Relaxed structures: MoSi3C4

One point defect at a time was put into MoSi3C4: Mo-on-Si antisite (site 2 of 3); Mo vacancy. The perfect cell has 32 atoms. Its lattice was held, and the atoms relaxed.

MoSi3C4 (P3m1), relaxed in PBE (GPAW):
{"group": "P3m1", "cell": {"a": 3.109, "c": 10.643}, "sites": [["C", "1a", 0, 0, 0.0046], ["C", "1a", 0, 0, 0.4803], ["C", "1b", "1/3", "2/3", 0.7664], ["C", "1c", "2/3", "1/3", 0.2432], ["Mo", "1b", "1/3", "2/3", 0.5674], ["Si", "1a", 0, 0, 0.3004], ["Si", "1a", 0, 0, 0.8232], ["Si", "1c", "2/3", "1/3", 0.0624]]}

A neutral Mo-on-Si antisite (site 2 of 3) in MoSi3C4 (P3m1), 32-atom cell, relaxed in PBE (GPAW):
{"group": "P3m1", "cell": {"a": 6.218, "c": 10.643}, "sites": [["C", "1a", 0, 0, 0.5148], ["C", "1a", 0, 0, 0.9934], ["C", "1b", "1/3", "2/3", 0.7574], ["C", "1c", "2/3", "1/3", 0.2324], ["C", "3d", 0.0008, 0.5004, 0.996], ["C", "3d", 0.1668, 0.3336, 0.2313], ["C", "3d", 0.3493, 0.1747, 0.7612], ["C", "3d", 0.5018, 0.0036, 0.5218], ["Mo", "1a", 0, 0, 0.6981], ["Mo", "1c", "2/3", "1/3", 0.431], ["Mo", "3d", 0.1706, 0.3412, 0.4302], ["Si", "1a", 0, 0, 0.177], ["Si", "1b", "1/3", "2/3", 0.9378], ["Si", "3d", 0.0005, 0.5003, 0.1776], ["Si", "3d", 0.0014, 0.5007, 0.697], ["Si", "3d", 0.3361, 0.168, 0.9402]]}

A neutral Mo vacancy in MoSi3C4 (P3m1), 32-atom cell, relaxed in PBE (GPAW):
{"group": "P3m1", "cell": {"a": 6.218, "c": 10.643}, "sites": [["C", "1a", 0, 0, 0.2216], ["C", "1b", "1/3", "2/3", 0.5181], ["C", "1b", "1/3", "2/3", 0.9971], ["C", "1c", "2/3", "1/3", 0.7575], ["C", "3d", 0.1664, 0.3329, 0.756], ["C", "3d", 0.3352, 0.1676, 0.9952], ["C", "3d", 0.361, 0.1805, 0.5205], ["C", "3d", 0.5011, 0.0022, 0.2355], ["Mo", "3d", 0.5021, 0.0043, 0.4338], ["Si", "1b", "1/3", "2/3", 0.1796], ["Si", "1b", "1/3", "2/3", 0.7002], ["Si", "1c", "2/3", "1/3", 0.9366], ["Si", "3d", 0.1662, 0.3324, 0.938], ["Si", "3d", 0.331, 0.1655, 0.1777], ["Si", "3d", 0.335, 0.1675, 0.6982]]}
